Relaxed structures: La2Zr2O7

In La2Zr2O7, one La atom in 8 was replaced by Eu or Lu. All runs used one cell of 44 atoms, in which the atoms and the lattice relaxed.

La2Zr2O7 (Fd-3m), relaxed in PBEsol:
{"group": "Fd-3m", "origin": 2, "cell": {"a": 10.737}, "sites": [["La", "16c", 0, 0, 0], ["O", "8a", 0.125, 0.125, 0.125], ["O", "48f", 0.0828, 0.375, 0.875], ["Zr", "16d", 0, 0, 0.5]]}

Eu substituting for La in La2Zr2O7 (Fd-3m), 1 in 8, spin-polarized, relaxed in PBEsol:
{"group": "P2/m", "cell": {"a": 7.575, "b": 7.578, "c": 10.714, "beta": 90.04}, "sites": [["Eu", "1d", 0.5, 0, 0], ["La", "1a", 0, 0, 0], ["La", "1f", 0, 0.5, 0.5], ["La", "1h", 0.5, 0.5, 0.5], ["La", "4o", 0.2528, 0.2493, 0.7518], ["O", "2m", 0.2502, 0, 0.5842], ["O", "2m", 0.2521, 0, 0.1641], ["O", "2m", 0.2572, 0, 0.8793], ["O", "2n", 0.2501, 0.5, 0.9176], ["O", "2n", 0.2502, 0.5, 0.6258], ["O", "2n", 0.2509, 0.5, 0.3309], ["O", "4o", 0.0408, 0.2913, 0.1249], ["O", "4o", 0.0435, 0.2075, 0.3749], ["O", "4o", 0.4574, 0.2079, 0.375], ["O", "4o", 0.4596, 0.2902, 0.1243], ["Zr", "1b", 0, 0.5, 0], ["Zr", "1c", 0, 0, 0.5], ["Zr", "1e", 0.5, 0.5, 0], ["Zr", "1g", 0.5, 0, 0.5], ["Zr", "4o", 0.2501, 0.2492, 0.2491]]}

Eu substituting for La in La2Zr2O7 (Fd-3m), 1 in 8, spin-polarized, relaxed in r2SCAN:
{"group": "P2/m", "cell": {"a": 7.628, "b": 7.631, "c": 10.789, "beta": 90.02}, "sites": [["Eu", "1d", 0.5, 0, 0], ["La", "1a", 0, 0, 0], ["La", "1f", 0, 0.5, 0.5], ["La", "1h", 0.5, 0.5, 0.5], ["La", "4o", 0.2526, 0.2493, 0.7517], ["O", "2m", 0.2502, 0, 0.583], ["O", "2m", 0.2525, 0, 0.1652], ["O", "2m", 0.2578, 0, 0.8796], ["O", "2n", 0.2501, 0.5, 0.9188], ["O", "2n", 0.2502, 0.5, 0.6258], ["O", "2n", 0.251, 0.5, 0.3295], ["O", "4o", 0.042, 0.2925, 0.1249], ["O", "4o", 0.0447, 0.2062, 0.3749], ["O", "4o", 0.4562, 0.2067, 0.375], ["O", "4o", 0.4583, 0.2911, 0.1241], ["Zr", "1b", 0, 0.5, 0], ["Zr", "1c", 0, 0, 0.5], ["Zr", "1e", 0.5, 0.5, 0], ["Zr", "1g", 0.5, 0, 0.5], ["Zr", "4o", 0.2503, 0.2491, 0.249]]}

Eu substituting for La in La2Zr2O7 (Fd-3m), 1 in 8, spin-polarized, relaxed in HSE06:
{"group": "P2/m", "cell": {"a": 7.605, "b": 7.608, "c": 10.756, "beta": 90.02}, "sites": [["Eu", "1d", 0.5, 0, 0], ["La", "1a", 0, 0, 0], ["La", "1f", 0, 0.5, 0.5], ["La", "1h", 0.5, 0.5, 0.5], ["La", "4o", 0.2529, 0.2493, 0.7518], ["O", "2m", 0.2502, 0, 0.5829], ["O", "2m", 0.2529, 0, 0.1653], ["O", "2m", 0.2584, 0, 0.8799], ["O", "2n", 0.2501, 0.5, 0.919], ["O", "2n", 0.2502, 0.5, 0.6259], ["O", "2n", 0.2511, 0.5, 0.3293], ["O", "4o", 0.0422, 0.2925, 0.1249], ["O", "4o", 0.045, 0.206, 0.3749], ["O", "4o", 0.4561, 0.2065, 0.3749], ["O", "4o", 0.4582, 0.2911, 0.124], ["Zr", "1b", 0, 0.5, 0], ["Zr", "1c", 0, 0, 0.5], ["Zr", "1e", 0.5, 0.5, 0], ["Zr", "1g", 0.5, 0, 0.5], ["Zr", "4o", 0.2503, 0.2491, 0.249]]}

Lu substituting for La in La2Zr2O7 (Fd-3m), 1 in 8, relaxed in PBEsol:
44
Lattice="-0.0167 5.3748 -5.3654 -0.0318 5.3471 5.3377 10.7164 -0.0485 -0.0151" pbc="T T T"
O 8.439 5.359 -5.294
La 4.008 4.062 -4.042
Zr 1.309 6.705 -4.025
Lu 6.906 6.296 -3.936
O -0.006 5.352 -3.12
O 7.883 7.858 -2.801
O 10.227 2.622 -2.679
O 2.702 2.7 -2.667
O 5.82 2.689 -2.709
O 8.03 4.882 -2.714
O 2.672 5.777 -2.705
O 0.413 8.034 -2.679
O 5.439 5.448 -2.349
Zr 3.99 6.7 -1.377
La 4.079 1.416 -1.28
La 1.32 4.029 -1.337
Zr 6.67 3.999 -1.332
La 9.352 6.691 -1.347
O 7.985 2.634 -0.498
O 2.663 8.059 -0.48
O 5.214 3.309 -0.112
O 2.259 0.01 0.006
O 10.674 2.151 0.003
O 7.587 5.33 -0.016
O 10.651 5.297 -0.011
O 3.028 5.392 -0.021
O 5.345 7.541 -0.038
O -0.025 8.5 -0.014
O 5.483 0.048 0.052
O 8.016 7.995 0.402
O 2.629 2.693 0.456
La 9.281 3.916 1.279
Zr 3.952 4.058 1.331
Zr 6.672 6.674 1.316
Zr 9.372 9.3 1.304
La 1.317 6.671 1.353
O 5.312 5.374 2.227
O 4.742 2.762 2.718
O 2.609 4.97 2.656
O 7.976 5.702 2.661
O 10.653 5.284 3.139
La 6.584 3.935 3.907
Zr 1.334 4.023 3.997
Zr 9.306 6.621 3.995

Lu substituting for La in La2Zr2O7 (Fd-3m), 1 in 8, relaxed in r2SCAN:
44
Lattice="-0.016 5.4099 -5.4005 -0.0278 5.3847 5.3753 10.7895 -0.0439 -0.0118" pbc="T T T"
O 8.503 5.402 -5.323
La 4.04 4.092 -4.064
Zr 1.319 6.752 -4.051
Lu 6.958 6.338 -3.958
O -0.004 5.388 -3.155
O 7.938 7.908 -2.82
O 10.281 2.646 -2.692
O 2.721 2.717 -2.685
O 5.874 2.709 -2.723
O 8.082 4.911 -2.731
O 2.691 5.836 -2.721
O 0.43 8.088 -2.695
O 5.479 5.488 -2.354
La 9.416 6.738 -1.351
Zr 4.022 6.751 -1.388
La 4.108 1.422 -1.286
Zr 6.717 4.027 -1.337
La 1.333 4.056 -1.344
O 8.036 2.655 -0.502
O 2.683 8.115 -0.494
O 5.251 3.338 -0.112
O 2.261 0.011 0.005
O 10.748 2.159 0.006
O 10.728 5.338 -0.004
O 3.071 5.429 -0.021
O 7.624 5.369 -0.014
O 5.383 7.586 -0.037
O -0.024 8.571 -0.011
O 5.527 0.055 0.062
O 8.075 8.052 0.423
O 2.648 2.712 0.475
La 9.347 3.949 1.296
Zr 3.984 4.084 1.34
Zr 6.718 6.724 1.327
Zr 9.439 9.369 1.319
La 1.334 6.717 1.361
O 5.351 5.413 2.23
O 4.778 2.782 2.733
O 2.628 4.987 2.675
O 8.033 5.762 2.684
O 10.727 5.325 3.18
La 6.635 3.966 3.937
Zr 1.344 4.051 4.027
Zr 9.372 6.673 4.029

Lu substituting for La in La2Zr2O7 (Fd-3m), 1 in 8, relaxed in HSE06:
44
Lattice="-0.0183 5.3997 -5.3883 -0.0315 5.3719 5.3605 10.7627 -0.0498 -0.0132" pbc="T T T"
O 8.491 5.387 -5.311
La 4.02 4.083 -4.055
Lu 6.933 6.325 -3.952
Zr 1.311 6.737 -4.042
O -0.006 5.374 -3.149
O 7.923 7.895 -2.808
O 2.713 2.712 -2.675
O 5.858 2.699 -2.719
O 8.057 4.89 -2.727
O 2.683 5.827 -2.715
O 0.428 8.071 -2.689
O 5.458 5.467 -2.34
Zr 4.006 6.738 -1.384
La 4.097 1.422 -1.284
Zr 6.696 4.014 -1.336
La 1.328 4.05 -1.343
La 9.391 6.721 -1.347
O 8.025 2.651 -0.514
O 2.67 8.097 -0.497
O 5.237 3.326 -0.113
O 2.252 0.008 0.006
O 10.72 2.149 0.004
O 10.698 5.321 -0.01
O 3.066 5.416 -0.02
O 7.598 5.35 -0.014
O 5.366 7.567 -0.038
O -0.031 8.555 -0.014
O 5.504 0.042 0.053
O 8.052 8.029 0.424
O 2.641 2.705 0.472
La 9.321 3.936 1.285
Zr 3.972 4.071 1.334
Zr 6.698 6.704 1.321
Zr 9.411 9.343 1.313
La 1.328 6.698 1.359
O 5.334 5.396 2.219
O 4.757 2.776 2.731
O 2.617 4.968 2.66
O 8.012 5.748 2.674
O 10.226 8.006 2.67
O 10.698 5.31 3.174
La 6.61 3.953 3.919
Zr 1.336 4.042 4.015
Zr 9.348 6.654 4.014
